Relaxed structures: GaN

Biaxial strain was applied to GaN in the (11-20) plane. Positive strain is tensile. The atoms and the rest of the lattice relaxed, so that the only stress is the imposed one.

GaN (P63mc), +1.2% biaxial strain in the (11-20) plane, relaxed in PBEsol (VASP):
{"group": "Cmc2_1", "cell": {"a": 3.159, "b": 5.577, "c": 5.246}, "sites": [["Ga", "4a", 0, 0.3338, 0.5001], ["N", "4a", 0, 0.3351, 0.1249]]}

GaN (P63mc), +2.4% biaxial strain in the (11-20) plane, relaxed in PBEsol (VASP):
{"group": "Cmc2_1", "cell": {"a": 3.139, "b": 5.643, "c": 5.308}, "sites": [["Ga", "4a", 0, 0.3343, 0.4996], ["N", "4a", 0, 0.3366, 0.1254]]}

GaN (P63mc), +3.6% biaxial strain in the (11-20) plane, relaxed in PBEsol (VASP):
{"group": "Cmc2_1", "cell": {"a": 3.122, "b": 5.709, "c": 5.37}, "sites": [["Ga", "4a", 0, 0.3346, 0.4992], ["N", "4a", 0, 0.3379, 0.1258]]}

GaN (P63mc), +3.6% biaxial strain in the (11-20) plane, other dimensions held, relaxed in PBEsol (VASP):
{"group": "Cmc2_1", "cell": {"a": 3.181, "b": 5.709, "c": 5.37}, "sites": [["Ga", "4a", 0, 0.334, 0.4999], ["N", "4a", 0, 0.3362, 0.1251]]}
